Relaxed structures: In2Ga3YN6

The amount of C in In2Ga3YN6 was varied, by putting it in place of one N atom (site 1 of 6) in cells of 36 and 12 atoms. In each cell the atoms and the lattice relaxed.

C substituting for N (site 1 of 6) in In2Ga3YN6 (P3m1), 5.56% C, spin-polarized, relaxed in PBEsol (VASP):
{"group": "P31m", "cell": {"a": 5.873, "c": 16.68}, "sites": [["C", "1a", 0, 0, 0.9539], ["Ga", "1a", 0, 0, 0.1689], ["Ga", "1a", 0, 0, 0.4969], ["Ga", "1a", 0, 0, 0.8372], ["Ga", "2b", "1/3", "2/3", 0.1699], ["Ga", "2b", "1/3", "2/3", 0.4968], ["Ga", "2b", "1/3", "2/3", 0.8386], ["In", "3c", 0, 0.6671, 0.3323], ["In", "3c", 0, 0.6679, 0.0047], ["N", "1a", 0, 0, 0.2846], ["N", "1a", 0, 0, 0.6119], ["N", "2b", "1/3", "2/3", 0.2855], ["N", "2b", "1/3", "2/3", 0.6117], ["N", "2b", "1/3", "2/3", 0.9559], ["N", "3c", 0, 0.6612, 0.8016], ["N", "3c", 0, 0.6643, 0.1355], ["N", "3c", 0, 0.6669, 0.4629], ["Y", "3c", 0, 0.6664, 0.6645]]}

C substituting for N (site 1 of 6) in In2Ga3YN6 (P3m1), 16.7% C, spin-polarized, relaxed in PBEsol (VASP):
12
Lattice="-1.6895 2.9262 0 -1.6895 -2.9262 0 0 0 16.9103" pbc="T T T"
C -1.689 0.975 0.799
Ga -1.689 0.975 2.792
N 0 0 3.426
Y 0 0 5.704
N -1.689 0.975 6.601
Ga -1.689 0.975 8.514
N 0 0 9.089
In 0 0 11.263
N -1.689 0.975 12.063
Ga -1.689 0.975 13.988
N 0 0 14.567
In 0 0 16.741
